Relaxed structures: CoNi3Si8

A uniaxial stress strained CoNi3Si8 along [001]. Positive strain is tensile. Indices refer to the conventional cell of the ordered crystal (Cmmm). On the cubic axes of the simpler crystal in which Co and Ni aren't told apart, [001] is of the type <110>. The atoms and the rest of the lattice relaxed, so that the only stress is the imposed one.

CoNi3Si8 (Cmmm), -3% uniaxial strain along [001], relaxed in PBE (VASP):
{"group": "Cmmm", "cell": {"a": 7.645, "b": 11.017, "c": 3.717}, "sites": [["Co", "2a", 0, 0, 0], ["Ni", "2b", 0, 0.5, 0], ["Ni", "4f", 0.25, 0.25, 0.5], ["Si", "4j", 0, 0.1236, 0.5], ["Si", "4j", 0, 0.3719, 0.5], ["Si", "8p", 0.2462, 0.1219, 0]]}

CoNi3Si8 (Cmmm), -1.5% uniaxial strain along [001], relaxed in PBE (VASP):
{"group": "Cmmm", "cell": {"a": 7.647, "b": 10.887, "c": 3.775}, "sites": [["Co", "2a", 0, 0, 0], ["Ni", "2b", 0, 0.5, 0], ["Ni", "4f", 0.25, 0.25, 0.5], ["Si", "4j", 0, 0.1225, 0.5], ["Si", "4j", 0, 0.3732, 0.5], ["Si", "8p", 0.246, 0.1233, 0]]}

CoNi3Si8 (Cmmm), +1.5% uniaxial strain along [001], relaxed in PBE (VASP):
{"group": "Cmmm", "cell": {"a": 7.66, "b": 10.673, "c": 3.89}, "sites": [["Co", "2a", 0, 0, 0], ["Ni", "2b", 0, 0.5, 0], ["Ni", "4f", 0.25, 0.25, 0.5], ["Si", "4j", 0, 0.1213, 0.5], ["Si", "4j", 0, 0.3749, 0.5], ["Si", "8p", 0.2458, 0.1251, 0]]}

CoNi3Si8 (Cmmm), +3% uniaxial strain along [001], relaxed in PBE (VASP):
{"group": "Cmmm", "cell": {"a": 7.665, "b": 10.579, "c": 3.947}, "sites": [["Co", "2a", 0, 0, 0], ["Ni", "2b", 0, 0.5, 0], ["Ni", "4f", 0.25, 0.25, 0.5], ["Si", "4j", 0, 0.1209, 0.5], ["Si", "4j", 0, 0.3757, 0.5], ["Si", "8p", 0.2457, 0.1259, 0]]}

CoNi3Si8 (Cmmm), +3% uniaxial strain along [001], other dimensions held, relaxed in PBE (VASP):
{"group": "Cmmm", "cell": {"a": 7.653, "b": 10.774, "c": 3.947}, "sites": [["Co", "2a", 0, 0, 0], ["Ni", "2b", 0, 0.5, 0], ["Ni", "4f", 0.25, 0.25, 0.5], ["Si", "4j", 0, 0.1204, 0.5], ["Si", "4j", 0, 0.3758, 0.5], ["Si", "8p", 0.2457, 0.1259, 0]]}
